Pr2V9Rh2Pd (Cmcm)

The starting structure is that of Ho2Pd3Al9 (Cmcm), with Ho replaced by Pr, Al replaced by V, and the Pd on one of its sites replaced by Rh.

VASP relaxed the atoms and the lattice in PBE, with PBE PAW potentials (V_pv, Rh_pv, Pd, Pr_3), a 520 eV cutoff, Gaussian smearing of 0.1 eV and 4×4×3 k-points along the computed cell's own vectors. The spins are collinear and spin–orbit coupling is left out, so no moment has an orbital part. An atom's moment is the part within a sphere round it, so the atoms' moments needn't add up to the cell's.

Computing times, on virtual CPUs of a shared server
Method | k-points | Work | Runs | Total CPU time
PBE (VASP) | 4×4×3 | 1 cell of 28 atoms, relaxed | 8 | 19 h
A total includes any relaxation, mostly from another method's geometry, and further runs for band edges, spin states, other properties or references, whose cells and meshes can differ.

The 4f electrons of Pr are frozen in the core, as in Pr³⁺, so no computed moment includes theirs. By Hund's rules the free ion has 3.2 μB, from spin and orbit together, and a crystal's field can lower that. The PBE formation energy is against the pure elements, each relaxed by the same method, and has no fitted corrections. In a test on known compounds, such values lay typically 0.05 eV per atom from measured enthalpies, and over 0.18 in one case of ten. It doesn't show whether the crystal is stable against other compounds.

The crystal is orthorhombic, Cmcm (No. 63), with a = 12.811 Å, b = 8.109 Å, c = 9.062 Å. These and the sites are of the conventional cell, and the computed one has 28 atoms.

Element | Site | Position | Spin moment in PBE, without the 4f electrons of Pr (μB)
V | 4c | 0, 0.1591, 1/4 | 0.00
V | 16h | 0.1728, 0.1814, 0.1010 | 0.00
V | 8f | 0, 0.3441, 0.0169 | 0.00
V | 8g | 0.1027, 0.4433, 1/4 | 0.00
Rh | 8e | 0.3163, 0, 0 | 0.00
Pd | 4a | 0, 0, 0 | 0.00
Pr | 8g | 0.3598, 0.3267, 1/4 | 0.00

Property | Method and value
Net spin moment of the 28-atom cell, without the 4f electrons of Pr | PBE gives 0.00 μB
Formation energy | PBE gives −0.007 eV/atom
Volume | PBE gives 16.81 Å³ per atom

In PBE the state given has no atom with a moment of 0.1 μB or more, and no gap or one of under 0.1 eV. Its spins started with sizes of 2.5 μB on V. The crystal was relaxed from a start with parallel spins. No antiparallel start was tried, and one might keep its moments. The relaxation kept the symmetry of the atoms and their starting spins. Any distortions of under 0.02 Å were then averaged out.